Relaxed structures: V4Ni4SnSi3

A uniaxial stress strained V4Ni4SnSi3 along [111]. Positive strain is tensile. The atoms and the rest of the lattice relaxed, so that the only stress is the imposed one.

V4Ni4SnSi3 (P-43m), -0.8% uniaxial strain along [111], spin-polarized, relaxed in PBE (VASP):
{"group": "R3m", "cell": {"a": 7.92, "c": 9.599}, "sites": [["Ni", "3a", 0, 0, 0.986], ["Ni", "9b", 0.1762, 0.3524, 0.3379], ["Si", "9b", 0.1667, 0.3335, 0.5839], ["Sn", "3a", 0, 0, 0.2511], ["V", "3a", 0, 0, 0.7493], ["V", "9b", 0.0005, 0.5003, 0.7495]]}

V4Ni4SnSi3 (P-43m), -1.6% uniaxial strain along [111], spin-polarized, relaxed in PBE (VASP):
{"group": "R3m", "cell": {"a": 7.938, "c": 9.522}, "sites": [["Ni", "3a", 0, 0, 0.9861], ["Ni", "9b", 0.1763, 0.3525, 0.3376], ["Si", "9b", 0.1668, 0.3336, 0.5844], ["Sn", "3a", 0, 0, 0.2523], ["V", "3a", 0, 0, 0.7486], ["V", "9b", 0.0011, 0.5005, 0.7489]]}

V4Ni4SnSi3 (P-43m), -2.4% uniaxial strain along [111], spin-polarized, relaxed in PBE (VASP):
{"group": "R3m", "cell": {"a": 7.958, "c": 9.445}, "sites": [["Ni", "3a", 0, 0, 0.9863], ["Ni", "9b", 0.1764, 0.3527, 0.3374], ["Si", "9b", 0.1668, 0.3337, 0.585], ["Sn", "3a", 0, 0, 0.2536], ["V", "3a", 0, 0, 0.7479], ["V", "9b", 0.0017, 0.5009, 0.7483]]}

V4Ni4SnSi3 (P-43m), -2.4% uniaxial strain along [111], other dimensions held, spin-polarized, relaxed in PBE (VASP):
{"group": "R3m", "cell": {"a": 7.901, "c": 9.445}, "sites": [["Ni", "3a", 0, 0, 0.9863], ["Ni", "9b", 0.1762, 0.3524, 0.3375], ["Si", "9b", 0.1668, 0.3336, 0.5846], ["Sn", "3a", 0, 0, 0.2528], ["V", "3a", 0, 0, 0.7483], ["V", "9b", 0.0013, 0.5007, 0.7487]]}
